Relaxed structures: Al5PAs2Sb2

In Al5PAs2Sb2, one Sb atom in 6 (site 1 of 2) was replaced by Ge, Sn or Te. All runs used one cell of 30 atoms, in which the atoms and the lattice relaxed.

Ge substituting for Sb (site 1 of 2) in Al5PAs2Sb2 (Cm), 1 in 6, relaxed in PBE:
30
Lattice="6.8805 -6.1195 0.0086 -6.8805 -6.1195 -0.0086 4.9929 0 -8.8925" pbc="T T T"
Sb 5.601 -10.241 -7.572
Sb 5.601 -6.078 -7.572
Ge 5.617 -2.04 -7.542
Al 1.194 -8.159 -7.391
Al 1.364 -4.085 -7.355
Al 8.245 -6.114 -7.347
Sb 1.9 -10.171 -5.774
Sb 1.9 -6.147 -5.774
Sb 1.937 -2.04 -5.773
Al 4.559 -2.04 -5.288
Al 4.48 -10.198 -5.144
Al 4.48 -6.121 -5.144
As -1.868 -6.14 -3.873
As 5.012 -4.059 -3.864
As 5.033 -8.159 -3.834
Al 0.604 -2.04 -3.452
Al 0.569 -10.213 -3.448
Al 0.569 -6.106 -3.448
As 1.243 -8.159 -2.195
As -5.627 -6.126 -2.179
As 1.254 -4.073 -2.171
Al 3.713 -8.159 -1.715
Al -3.151 -6.126 -1.74
Al 3.729 -4.073 -1.732
P -2.547 -8.159 -0.553
P 4.365 -6.122 -0.565
P -2.515 -4.077 -0.573
Al -0.184 -8.159 -0.158
Al 6.731 -6.276 -0.098
Al -0.149 -3.923 -0.106

Sn substituting for Sb (site 1 of 2) in Al5PAs2Sb2 (Cm), 1 in 6, spin-polarized, relaxed in PBE:
30
Lattice="6.9142 -6.1385 0.0139 -6.9142 -6.1385 -0.0139 5.0106 0 -8.9538" pbc="T T T"
Sb 5.623 -10.282 -7.619
Sb 5.623 -6.088 -7.619
Sn 5.666 -2.046 -7.555
Al 1.375 -8.185 -7.426
Al 8.282 -6.131 -7.376
Al 1.368 -4.099 -7.39
Sb 1.93 -10.22 -5.812
Sb 1.93 -6.149 -5.812
Sb 1.907 -2.046 -5.81
Al 4.503 -10.246 -5.172
Al 4.503 -6.123 -5.172
Al 4.506 -2.046 -5.179
As 5.038 -8.185 -3.869
As -1.876 -6.141 -3.856
As 5.038 -4.09 -3.842
Al 0.58 -10.229 -3.489
Al 0.58 -6.141 -3.489
Al 0.574 -2.046 -3.494
As 1.259 -8.185 -2.218
As -5.661 -6.141 -2.241
As 1.253 -4.089 -2.227
Al 3.725 -8.185 -1.74
Al -3.184 -6.143 -1.739
Al 3.73 -4.088 -1.726
P -2.514 -8.185 -0.583
P 4.34 -6.138 -0.566
P -2.574 -4.093 -0.58
Al -0.152 -8.185 -0.166
Al 6.714 -6.211 -0.191
Al -0.201 -4.019 -0.205

Te substituting for Sb (site 1 of 2) in Al5PAs2Sb2 (Cm), 1 in 6, relaxed in PBE:
30
Lattice="6.8651 -6.2442 -0.0057 -6.8651 -6.2442 0.0057 5.0002 0 -8.8812" pbc="T T T"
Sb 5.594 -10.405 -7.565
Sb 5.594 -6.246 -7.565
Te 5.595 -2.081 -7.581
Al 1.47 -8.326 -7.293
Al 8.248 -6.242 -7.346
Al 1.382 -4.165 -7.341
Sb 1.896 -10.426 -5.765
Sb 1.896 -6.225 -5.765
Sb 1.899 -2.081 -5.797
Al 4.48 -10.397 -5.137
Al 4.48 -6.255 -5.137
Al 4.433 -2.081 -5.058
As 5.015 -8.326 -3.852
As 5.014 -4.173 -3.854
As -1.851 -6.234 -3.848
Al 0.6 -2.081 -3.452
Al 0.593 -10.405 -3.424
Al 0.593 -6.247 -3.424
As 1.244 -8.326 -2.197
As -5.602 -6.254 -2.204
As 1.263 -4.153 -2.209
Al 3.714 -8.326 -1.723
Al -3.136 -6.246 -1.705
Al 3.73 -4.161 -1.711
P -2.544 -8.326 -0.572
P 4.337 -6.255 -0.586
P -2.528 -4.152 -0.58
Al 6.692 -6.179 -0.201
Al -0.173 -4.229 -0.195
Al -0.174 -8.326 -0.147
